Crystal record: GaB2N3 (R32)

This crystal was modelled from AlB2N3 (R32; itself made from BN by substitution) by replacing Al by Ga.

The geometry is from r2SCAN+D3(BJ) (our DFT code, 500 eV cutoff) under symmetry constraints. Single-point runs followed with the hybrid HSE06@PBE (GPAW). Values from rVV10 (VASP) follow a separate relaxation.

Computing times, on virtual CPUs of a shared Intel Xeon (Granite Rapids) server
Method | k-points | One run
r2SCAN+D3(BJ) (our DFT code) | 7×7×7 | 3 min on 1 CPU
r2SCAN+D3(BJ) (VASP) | 7×7×7 | not given
rVV10 (VASP) | 7×7×7 | not given
HSE06@PBE (GPAW) | 4×4×4 | not given
One run is the wall time to compute the 12-atom cell from scratch, at fixed geometry with those k-points, plus any analysis of its bands, orbitals and charges, which differs between methods.

A machine-learned potential finds that this structure, once disturbed, distorts and gains at least 217 meV per atom.

Band gap (eV): r2SCAN+D3(BJ) gives 1.08, HSE06@PBE gives 2.04, rVV10 gives 0.36
Formation energy (eV/atom): r2SCAN+D3(BJ) gives −0.582, rVV10 gives −0.505
Volume per atom (Å³): r2SCAN+D3(BJ) gives 10.77, rVV10 gives 11.06
Harmonic-mean electron mass (m_e): r2SCAN+D3(BJ) gives 0.715, rVV10 gives 0.564

In r2SCAN+D3(BJ) the gap is direct; the valence edge is mainly N p; the conduction edge is mainly B p and Ga p.

{"space_group": "R32 (No. 155, hexagonal axes)", "abc_angstrom": [4.71, 4.71, 20.17], "angles": [90, 90, 120], "sites": [["B", "6c", 0, 0, 0.3346], ["B", "3b", 0, 0, 0.5], ["B", "3a", 0, 0, 0], ["N", "9d", 0, 0.6666, 0], ["N", "9e", 0, 0.2915, 0.5], ["Ga", "6c", 0, 0, 0.189]]}

Ga has 3 N at 1.74 Å; B has 3 N at 1.37 to 1.57 Å.